Relaxed structures: Cd3SSe2

One point defect at a time was put into Cd3SSe2: Se vacancy (site 3 of 4); Cd vacancy (site 6 of 6). The perfect cell has 36 atoms. Its lattice was held, and the atoms relaxed.

A neutral Se vacancy (site 3 of 4) in Cd3SSe2 (P3m1), 36-atom cell, relaxed in r2SCAN (VASP):
{"group": "P31m", "cell": {"a": 7.41, "c": 20.985}, "sites": [["Cd", "1a", 0, 0, 0.1986], ["Cd", "1a", 0, 0, 0.6731], ["Cd", "2b", "1/3", "2/3", 0.1618], ["Cd", "2b", "1/3", "2/3", 0.6739], ["Cd", "3c", 0, 0.2899, 0.3219], ["Cd", "3c", 0, 0.3337, 0.836], ["Cd", "3c", 0, 0.6642, 0.4981], ["Cd", "3c", 0, 0.6736, 0.9986], ["S", "1a", 0, 0, 0.7962], ["S", "2b", "1/3", "2/3", 0.7964], ["S", "3c", 0, 0.3379, 0.9589], ["Se", "2b", "1/3", "2/3", 0.2896], ["Se", "3c", 0, 0.3277, 0.4504], ["Se", "3c", 0, 0.6656, 0.626], ["Se", "3c", 0, 0.6869, 0.1268]]}

A neutral Se vacancy (site 3 of 4) in Cd3SSe2 (P3m1), 36-atom cell, relaxed in PBEsol (VASP):
{"group": "P31m", "cell": {"a": 7.35, "c": 20.811}, "sites": [["Cd", "1a", 0, 0, 0.1994], ["Cd", "1a", 0, 0, 0.6731], ["Cd", "2b", "1/3", "2/3", 0.1622], ["Cd", "2b", "1/3", "2/3", 0.674], ["Cd", "3c", 0, 0.2869, 0.3211], ["Cd", "3c", 0, 0.3337, 0.8361], ["Cd", "3c", 0, 0.6643, 0.4977], ["Cd", "3c", 0, 0.6739, 0.9988], ["S", "1a", 0, 0, 0.7963], ["S", "2b", "1/3", "2/3", 0.7965], ["S", "3c", 0, 0.3381, 0.9592], ["Se", "2b", "1/3", "2/3", 0.2898], ["Se", "3c", 0, 0.3276, 0.4498], ["Se", "3c", 0, 0.6654, 0.6258], ["Se", "3c", 0, 0.6879, 0.1273]]}

A neutral Cd vacancy (site 6 of 6) in Cd3SSe2 (P3m1), 36-atom cell, relaxed in r2SCAN (VASP):
{"group": "P31m", "cell": {"a": 7.41, "c": 20.985}, "sites": [["Cd", "1a", 0, 0, 0.6761], ["Cd", "2b", "1/3", "2/3", 0.1579], ["Cd", "2b", "1/3", "2/3", 0.676], ["Cd", "3c", 0, 0.3208, 0.3286], ["Cd", "3c", 0, 0.3337, 0.8363], ["Cd", "3c", 0, 0.6668, 0.5026], ["Cd", "3c", 0, 0.6673, 0.9977], ["S", "1a", 0, 0, 0.7977], ["S", "2b", "1/3", "2/3", 0.7975], ["S", "3c", 0, 0.3344, 0.9576], ["Se", "1a", 0, 0, 0.2773], ["Se", "2b", "1/3", "2/3", 0.2875], ["Se", "3c", 0, 0.333, 0.457], ["Se", "3c", 0, 0.6667, 0.6298], ["Se", "3c", 0, 0.6899, 0.1233]]}

A neutral Cd vacancy (site 6 of 6) in Cd3SSe2 (P3m1), 36-atom cell, relaxed in PBEsol (VASP):
{"group": "P31m", "cell": {"a": 7.35, "c": 20.811}, "sites": [["Cd", "1a", 0, 0, 0.6764], ["Cd", "2b", "1/3", "2/3", 0.1569], ["Cd", "2b", "1/3", "2/3", 0.6763], ["Cd", "3c", 0, 0.3194, 0.3277], ["Cd", "3c", 0, 0.3337, 0.8369], ["Cd", "3c", 0, 0.6666, 0.5022], ["Cd", "3c", 0, 0.6673, 0.9987], ["S", "1a", 0, 0, 0.7982], ["S", "2b", "1/3", "2/3", 0.7979], ["S", "3c", 0, 0.3347, 0.9584], ["Se", "1a", 0, 0, 0.2742], ["Se", "2b", "1/3", "2/3", 0.287], ["Se", "3c", 0, 0.3326, 0.4562], ["Se", "3c", 0, 0.6667, 0.6296], ["Se", "3c", 0, 0.6954, 0.1245]]}
